Relaxed structures: B5AlN4P2

In B5AlN4P2, every P atom was replaced by As or Sb. Each began in the structure of B5AlN4P2, and the atoms and the lattice relaxed within its symmetry.

B5AlN4As2 (R3), relaxed in PBEsol (VASP):
{"group": "R3", "cell": {"a": 5.044, "c": 15.531}, "sites": [["Al", "3a", 0, 0, 0.5261], ["As", "3a", 0, 0, 0.3747], ["As", "3a", 0, 0, 0.7026], ["B", "3a", 0, 0, 0.2001], ["B", "3a", 0, 0, 0.8451], ["B", "9b", 0.0128, 0.7288, 0.9854], ["N", "3a", 0, 0, 0.0118], ["N", "9b", 0.0554, 0.7198, 0.8778]]}

B5AlN4Sb2 (R3), relaxed in PBEsol (VASP):
{"group": "R3", "cell": {"a": 5.222, "c": 16.689}, "sites": [["Al", "3a", 0, 0, 0.4639], ["B", "3a", 0, 0, 0.149], ["B", "3a", 0, 0, 0.7936], ["B", "9b", 0.074, 0.6829, 0.6892], ["N", "3a", 0, 0, 0.0013], ["N", "9b", 0.0068, 0.6106, 0.4535], ["Sb", "3a", 0, 0, 0.2949], ["Sb", "3a", 0, 0, 0.6191]]}

B5AlN4As2 (R3), held on the lattice of B5AlN4P2, relaxed in r2SCAN (VASP):
{"group": "R3", "cell": {"a": 4.948, "c": 15.197}, "sites": [["Al", "3a", 0, 0, 0.5279], ["As", "3a", 0, 0, 0.3762], ["As", "3a", 0, 0, 0.7025], ["B", "3a", 0, 0, 0.1967], ["B", "3a", 0, 0, 0.8434], ["B", "9b", 0.0137, 0.7281, 0.986], ["N", "3a", 0, 0, 0.0149], ["N", "9b", 0.0553, 0.7201, 0.8768]]}

B5AlN4As2 (R3), held on the lattice of B5AlN4P2, relaxed in PBEsol (VASP):
{"group": "R3", "cell": {"a": 4.951, "c": 14.875}, "sites": [["Al", "3a", 0, 0, 0.4688], ["As", "3a", 0, 0, 0.2976], ["As", "3a", 0, 0, 0.6227], ["B", "3a", 0, 0, 0.1569], ["B", "3a", 0, 0, 0.809], ["B", "9b", 0.0637, 0.6829, 0.6813], ["N", "3a", 0, 0, 0.9809], ["N", "9b", 0, 0.6069, 0.4568]]}
